Relaxed structures: YZnGaO4

Biaxial strain was applied to YZnGaO4 in the (10-10) plane. Positive strain is tensile. Indices refer to the conventional cell of the ordered crystal (R3m). The atoms and the rest of the lattice relaxed, so that the only stress is the imposed one.

YZnGaO4 (R3m), -1.6% biaxial strain in the (10-10) plane, relaxed in PBEsol (Quantum ESPRESSO):
{"group": "Cm", "cell": {"a": 6.066, "b": 3.387, "c": 8.458, "beta": 103.94}, "sites": [["Ga", "2a", 0.2875, 0.5, 0.3638], ["O", "2a", 0.1182, 0, 0.3653], ["O", "2a", 0.2155, 0.5, 0.1352], ["O", "2a", 0.2916, 0, 0.8838], ["O", "2a", 0.3697, 0.5, 0.5969], ["Y", "2a", 0.0027, 0, 0.0076], ["Zn", "2a", 0.2148, 0, 0.6473]]}

YZnGaO4 (R3m), -0.8% biaxial strain in the (10-10) plane, relaxed in PBEsol (Quantum ESPRESSO):
{"group": "Cm", "cell": {"a": 6.017, "b": 3.415, "c": 8.517, "beta": 103.67}, "sites": [["Ga", "2a", 0.2877, 0.5, 0.3636], ["O", "2a", 0.1198, 0, 0.3651], ["O", "2a", 0.2138, 0.5, 0.1356], ["O", "2a", 0.2931, 0, 0.8837], ["O", "2a", 0.3674, 0.5, 0.5958], ["Y", "2a", 0.0028, 0, 0.008], ["Zn", "2a", 0.2155, 0, 0.648]]}

YZnGaO4 (R3m), +0.8% biaxial strain in the (10-10) plane, relaxed in PBEsol (Quantum ESPRESSO):
{"group": "Cm", "cell": {"a": 5.914, "b": 3.47, "c": 8.635, "beta": 103.15}, "sites": [["Ga", "2a", 0.288, 0.5, 0.3633], ["O", "2a", 0.1234, 0, 0.3646], ["O", "2a", 0.2103, 0.5, 0.1365], ["O", "2a", 0.296, 0, 0.8836], ["O", "2a", 0.3625, 0.5, 0.5938], ["Y", "2a", 0.0029, 0, 0.009], ["Zn", "2a", 0.2169, 0, 0.6494]]}

YZnGaO4 (R3m), +1.6% biaxial strain in the (10-10) plane, relaxed in PBEsol (Quantum ESPRESSO):
{"group": "Cm", "cell": {"a": 5.863, "b": 3.498, "c": 8.695, "beta": 102.89}, "sites": [["Ga", "2a", 0.2882, 0.5, 0.3631], ["O", "2a", 0.1253, 0, 0.3642], ["O", "2a", 0.2085, 0.5, 0.1368], ["O", "2a", 0.2975, 0, 0.8835], ["O", "2a", 0.3601, 0.5, 0.5928], ["Y", "2a", 0.003, 0, 0.0094], ["Zn", "2a", 0.2174, 0, 0.6502]]}

YZnGaO4 (R3m), +1.6% biaxial strain in the (10-10) plane, other dimensions held, relaxed in PBEsol (Quantum ESPRESSO):
{"group": "Cm", "cell": {"a": 5.963, "b": 3.498, "c": 8.705, "beta": 103.2}, "sites": [["Ga", "2a", 0.2881, 0.5, 0.363], ["O", "2a", 0.1233, 0, 0.3644], ["O", "2a", 0.2104, 0.5, 0.1365], ["O", "2a", 0.2958, 0, 0.8842], ["O", "2a", 0.3624, 0.5, 0.5927], ["Y", "2a", 0.0031, 0, 0.0096], ["Zn", "2a", 0.2169, 0, 0.6496]]}
